Relaxed structures: Ga3AlP2As2

One point defect at a time was put into Ga3AlP2As2: As-on-P antisite (site 2 of 2); P-on-Ga antisite (next to 3 As and 1 P). The perfect cell has 32 atoms. Its lattice was held, and the atoms relaxed.

Ga3AlP2As2 (R3m), relaxed in revPBE (GPAW):
{"group": "R3m", "cell": {"a": 4.017, "c": 39.367}, "sites": [["Al", "3a", 0, 0, 0.4999], ["As", "3a", 0, 0, 0.5632], ["As", "3a", 0, 0, 0.8117], ["Ga", "3a", 0, 0, 0.2523], ["Ga", "3a", 0, 0, 0.7478], ["Ga", "3a", 0, 0, 0], ["P", "3a", 0, 0, 0.0615], ["P", "3a", 0, 0, 0.3136]]}

A neutral As-on-P antisite (site 2 of 2) in Ga3AlP2As2 (R3m), 32-atom cell, relaxed in PBEsol (VASP):
{"group": "R3m", "cell": {"a": 7.852, "c": 38.506}, "sites": [["Al", "3a", 0, 0, 0.4999], ["Al", "9b", 0.0005, 0.5003, 0.4998], ["As", "3a", 0, 0, 0.3137], ["As", "3a", 0, 0, 0.5637], ["As", "3a", 0, 0, 0.8111], ["As", "9b", 0, 0.5, 0.811], ["As", "9b", 0.002, 0.501, 0.5634], ["Ga", "3a", 0, 0, 0.0002], ["Ga", "3a", 0, 0, 0.2508], ["Ga", "3a", 0, 0, 0.7479], ["Ga", "9b", 0.0005, 0.5003, 0.2528], ["Ga", "9b", 0.1667, 0.3334, 0.0807], ["Ga", "9b", 0.17, 0.3401, 0.3339], ["P", "3a", 0, 0, 0.0614], ["P", "9b", 0.1667, 0.3335, 0.6472], ["P", "9b", 0.1673, 0.3346, 0.395]]}

A neutral As-on-P antisite (site 2 of 2) in Ga3AlP2As2 (R3m), 32-atom cell, relaxed in revPBE (GPAW):
{"group": "R3m", "cell": {"a": 8.033, "c": 39.367}, "sites": [["Al", "3a", 0, 0, 0.5001], ["Al", "9b", 0.1669, 0.3339, 0.8336], ["As", "3a", 0, 0, 0.1883], ["As", "3a", 0, 0, 0.4368], ["As", "3a", 0, 0, 0.6866], ["As", "9b", 0.1667, 0.3334, 0.5217], ["As", "9b", 0.1676, 0.3351, 0.7705], ["Ga", "3a", 0, 0, 0.2517], ["Ga", "3a", 0, 0, 0.7495], ["Ga", "3a", 0, 0, 0.9998], ["Ga", "9b", 0.0001, 0.5, 0.2521], ["Ga", "9b", 0.0062, 0.5031, 0.9995], ["Ga", "9b", 0.1669, 0.3338, 0.081], ["P", "3a", 0, 0, 0.9384], ["P", "9b", 0.0001, 0.5, 0.6863], ["P", "9b", 0.0012, 0.5006, 0.9382]]}

A neutral P-on-Ga antisite (next to 3 As and 1 P) in Ga3AlP2As2 (R3m), 32-atom cell, relaxed in PBEsol (VASP):
{"group": "R3m", "cell": {"a": 7.852, "c": 38.506}, "sites": [["Al", "3a", 0, 0, 0.4998], ["Al", "9b", 0.0013, 0.5006, 0.5], ["As", "3a", 0, 0, 0.5637], ["As", "3a", 0, 0, 0.8102], ["As", "9b", 0.0004, 0.5002, 0.8111], ["As", "9b", 0.0077, 0.5039, 0.5644], ["Ga", "3a", 0, 0, 0.0006], ["Ga", "3a", 0, 0, 0.7461], ["Ga", "9b", 0.0043, 0.5021, 0.254], ["Ga", "9b", 0.1667, 0.3334, 0.0805], ["Ga", "9b", 0.1668, 0.3336, 0.3329], ["P", "3a", 0, 0, 0.0617], ["P", "3a", 0, 0, 0.2523], ["P", "3a", 0, 0, 0.3114], ["P", "9b", 0.0025, 0.5012, 0.0608], ["P", "9b", 0.1669, 0.3338, 0.6479]]}

A neutral P-on-Ga antisite (next to 3 As and 1 P) in Ga3AlP2As2 (R3m), 32-atom cell, relaxed in revPBE (GPAW):
{"group": "R3m", "cell": {"a": 8.033, "c": 39.367}, "sites": [["Al", "3a", 0, 0, 0.5002], ["Al", "9b", 0.167, 0.334, 0.8335], ["As", "3a", 0, 0, 0.1889], ["As", "3a", 0, 0, 0.4368], ["As", "9b", 0.1668, 0.3335, 0.5216], ["As", "9b", 0.1695, 0.339, 0.7694], ["Ga", "3a", 0, 0, 0.2532], ["Ga", "3a", 0, 0, 0.9995], ["Ga", "9b", 0.0002, 0.5001, 0.2524], ["Ga", "9b", 0.0009, 0.5005, 0.0005], ["Ga", "9b", 0.1684, 0.3368, 0.08], ["P", "3a", 0, 0, 0.6889], ["P", "3a", 0, 0, 0.7477], ["P", "3a", 0, 0, 0.9382], ["P", "9b", 0.0006, 0.5003, 0.6858], ["P", "9b", 0.1677, 0.3353, 0.2723]]}
